Relaxed structures: Ba4SSe3

In Ba4SSe3, a fraction x of the Ba atoms was replaced by Sr. Every composition used one cell of 8 atoms with 4 of these sites, and the atoms and the lattice relaxed.

Ba4SSe3 (Pmmm), relaxed in r2SCAN+D3(BJ)-ATM (our DFT code):
{"group": "Pmmm", "cell": {"a": 4.638, "b": 6.567, "c": 9.283}, "sites": [["Ba", "1a", 0, 0, 0], ["Ba", "1c", 0, 0, 0.5], ["Ba", "2t", 0.5, 0.5, 0.2571], ["S", "1g", 0, 0.5, 0.5], ["Se", "1e", 0, 0.5, 0], ["Se", "2s", 0.5, 0, 0.2514]]}

Ba4SSe3 (Pmmm), relaxed in rMS-RPBEl (VASP):
{"group": "Pmmm", "cell": {"a": 4.701, "b": 6.658, "c": 9.411}, "sites": [["Ba", "1a", 0, 0, 0], ["Ba", "1c", 0, 0, 0.5], ["Ba", "2t", 0.5, 0.5, 0.2572], ["S", "1g", 0, 0.5, 0.5], ["Se", "1e", 0, 0.5, 0], ["Se", "2s", 0.5, 0, 0.2517]]}

Ba3SrSSe3 (Pmmm), relaxed in PBEsol (our DFT code):
{"group": "Pmmm", "cell": {"a": 4.527, "b": 6.423, "c": 9.062}, "sites": [["Ba", "1c", 0, 0, 0.5], ["Ba", "2t", 0.5, 0.5, 0.254], ["S", "1g", 0, 0.5, 0.5], ["Se", "1e", 0, 0.5, 0], ["Se", "2s", 0.5, 0, 0.2409], ["Sr", "1a", 0, 0, 0]]}

Ba3SrSSe3 (Pmmm), relaxed in r2SCAN+D3(BJ)-ATM (our DFT code):
{"group": "Pmmm", "cell": {"a": 4.57, "b": 6.485, "c": 9.151}, "sites": [["Ba", "1c", 0, 0, 0.5], ["Ba", "2t", 0.5, 0.5, 0.2538], ["S", "1g", 0, 0.5, 0.5], ["Se", "1e", 0, 0.5, 0], ["Se", "2s", 0.5, 0, 0.2404], ["Sr", "1a", 0, 0, 0]]}

Ba3SrSSe3 (Pmmm), relaxed in rMS-RPBEl (VASP):
{"group": "Pmmm", "cell": {"a": 4.639, "b": 6.581, "c": 9.285}, "sites": [["Ba", "1c", 0, 0, 0.5], ["Ba", "2t", 0.5, 0.5, 0.2538], ["S", "1g", 0, 0.5, 0.5], ["Se", "1e", 0, 0.5, 0], ["Se", "2s", 0.5, 0, 0.2419], ["Sr", "1a", 0, 0, 0]]}

Ba2Sr2SSe3 (Pmmm), relaxed in PBEsol (our DFT code):
{"group": "Pmmm", "cell": {"a": 4.468, "b": 6.357, "c": 8.945}, "sites": [["Ba", "2t", 0.5, 0.5, 0.2575], ["S", "1g", 0, 0.5, 0.5], ["Se", "1e", 0, 0.5, 0], ["Se", "2s", 0.5, 0, 0.2515], ["Sr", "1a", 0, 0, 0], ["Sr", "1c", 0, 0, 0.5]]}

Ba2Sr2SSe3 (Pmmm), relaxed in r2SCAN+D3(BJ)-ATM (our DFT code):
{"group": "Pmmm", "cell": {"a": 4.509, "b": 6.414, "c": 9.025}, "sites": [["Ba", "2t", 0.5, 0.5, 0.2573], ["S", "1g", 0, 0.5, 0.5], ["Se", "1e", 0, 0.5, 0], ["Se", "2s", 0.5, 0, 0.2516], ["Sr", "1a", 0, 0, 0], ["Sr", "1c", 0, 0, 0.5]]}

Ba2Sr2SSe3 (Pmmm), relaxed in rMS-RPBEl (VASP):
{"group": "Pmmm", "cell": {"a": 4.579, "b": 6.515, "c": 9.167}, "sites": [["Ba", "2t", 0.5, 0.5, 0.2574], ["S", "1g", 0, 0.5, 0.5], ["Se", "1e", 0, 0.5, 0], ["Se", "2s", 0.5, 0, 0.2519], ["Sr", "1a", 0, 0, 0], ["Sr", "1c", 0, 0, 0.5]]}

Ba2Sr2SSe3 (Pmmm), relaxed in WC (SIESTA):
{"group": "Pmmm", "cell": {"a": 4.478, "b": 6.372, "c": 8.966}, "sites": [["Ba", "2t", 0.5, 0.5, 0.2573], ["S", "1g", 0, 0.5, 0.5], ["Se", "1e", 0, 0.5, 0], ["Se", "2s", 0.5, 0, 0.2515], ["Sr", "1a", 0, 0, 0], ["Sr", "1c", 0, 0, 0.5]]}

BaSr3SSe3 (Pmmm), relaxed in PBEsol (our DFT code):
{"group": "Pmmm", "cell": {"a": 4.41, "b": 6.228, "c": 8.832}, "sites": [["Ba", "1c", 0, 0, 0.5], ["S", "1g", 0, 0.5, 0.5], ["Se", "1e", 0, 0.5, 0], ["Se", "2s", 0.5, 0, 0.2406], ["Sr", "1a", 0, 0, 0], ["Sr", "2t", 0.5, 0.5, 0.2534]]}

BaSr3SSe3 (Pmmm), relaxed in r2SCAN+D3(BJ)-ATM (our DFT code):
{"group": "Pmmm", "cell": {"a": 4.446, "b": 6.28, "c": 8.906}, "sites": [["Ba", "1c", 0, 0, 0.5], ["S", "1g", 0, 0.5, 0.5], ["Se", "1e", 0, 0.5, 0], ["Se", "2s", 0.5, 0, 0.2402], ["Sr", "1a", 0, 0, 0], ["Sr", "2t", 0.5, 0.5, 0.2531]]}

BaSr3SSe3 (Pmmm), relaxed in rMS-RPBEl (VASP):
{"group": "Pmmm", "cell": {"a": 4.524, "b": 6.388, "c": 9.058}, "sites": [["Ba", "1c", 0, 0, 0.5], ["S", "1g", 0, 0.5, 0.5], ["Se", "1e", 0, 0.5, 0], ["Se", "2s", 0.5, 0, 0.2416], ["Sr", "1a", 0, 0, 0], ["Sr", "2t", 0.5, 0.5, 0.2533]]}

Sr4SSe3 (Pmmm), relaxed in r2SCAN+D3(BJ)-ATM (our DFT code):
{"group": "Pmmm", "cell": {"a": 4.372, "b": 6.191, "c": 8.753}, "sites": [["S", "1g", 0, 0.5, 0.5], ["Se", "1e", 0, 0.5, 0], ["Se", "2s", 0.5, 0, 0.2515], ["Sr", "1a", 0, 0, 0], ["Sr", "1c", 0, 0, 0.5], ["Sr", "2t", 0.5, 0.5, 0.2574]]}

Sr4SSe3 (Pmmm), relaxed in rMS-RPBEl (VASP):
{"group": "Pmmm", "cell": {"a": 4.454, "b": 6.307, "c": 8.917}, "sites": [["S", "1g", 0, 0.5, 0.5], ["Se", "1e", 0, 0.5, 0], ["Se", "2s", 0.5, 0, 0.2517], ["Sr", "1a", 0, 0, 0], ["Sr", "1c", 0, 0, 0.5], ["Sr", "2t", 0.5, 0.5, 0.2575]]}

Sr4SSe3 (Pmmm), relaxed in WC (SIESTA):
{"group": "Pmmm", "cell": {"a": 4.346, "b": 6.155, "c": 8.704}, "sites": [["S", "1g", 0, 0.5, 0.5], ["Se", "1e", 0, 0.5, 0], ["Se", "2s", 0.5, 0, 0.2513], ["Sr", "1a", 0, 0, 0], ["Sr", "1c", 0, 0, 0.5], ["Sr", "2t", 0.5, 0.5, 0.2575]]}
